Computed properties of Ti6NiPt (Pm-3)

This crystal was derived from Ti3Pt (Pm-3n) by making a 1 + 1 superlattice of Pt and Ni (111) planes.

Structure relaxed by r2SCAN in the program VASP. Also run on that structure: the hybrid HSE06 (VASP). Relaxed separately: PBEsol (VASP) and the machine-learned potential PET-OMat-S.

Computing times, on virtual CPUs of a shared Intel Xeon server
Method | k-points | One run
r2SCAN (VASP) | 8×8×8 | not given
r2SCAN (GPAW) | 8×8×8 | 7.4 min on 8 CPUs
PBEsol (VASP) | 8×8×8 | not given
v2-sregTM (VASP) | 8×8×8 | not given
TPSS (VASP) | 8×8×8 | not given
HSE06 (VASP) | 8×8×8 | not given
PET-OMat-S | n/a | under 1 s on 1 CPU
One run is the wall time to compute the 8-atom cell from scratch, at fixed geometry with those k-points, plus any analysis of its bands, orbitals and charges, which differs between methods. HSE06 (VASP) takes its exact exchange from every second k-point along each axis.

The properties listed below are for a state with no moment on Ni. HSE06 tends to make a metal's bands too wide and its moments too large, so a GGA is often nearer to measurement. The density of states is a broadened average over interpolated bands, and can be 20% or more from the value at the Fermi level itself. The k-mesh alone can make changes of about 3% in the density of states, so its trend here is hardly resolved.

The crystal is cubic (Pm-3). Its primitive cell in POSCAR format:
Ti6NiPt
1.0
3.5186 2.0315 2.8729
3.5186 -2.0315 -2.8729
0 4.063 -2.8729
Ti Ni Pt
6 1 1
Direct
0.5 0.7552 0
0.5 0.2448 0
0 0.5 0.2448
0 0.5 0.7552
0.7552 0 0.5
0.2448 0 0.5
0 0 0
0.5 0.5 0.5

Property | r2SCAN | HSE06 | PBEsol | PET-OMat-S
Formation energy (eV/atom) | −0.430 | n/a | −0.438 | −0.424
Volume per atom (Å³) | 15.40 | n/a | 14.95 | 15.56
Bulk modulus (GPa) | n/a | n/a | n/a | 140
Density of states within 0.4 eV of E_F (states/eV per atom) | 1.18 | 0.76 | 1.25 | n/a

It has no band gap in r2SCAN, and the states at the Fermi level are mainly Ti d. It has none in HSE06 either. The force field EAM disagrees on the volume per atom, giving 16.69 Å³.

At 0 K, PET-OMat-S finds no imaginary vibration in a supercell of 64 atoms.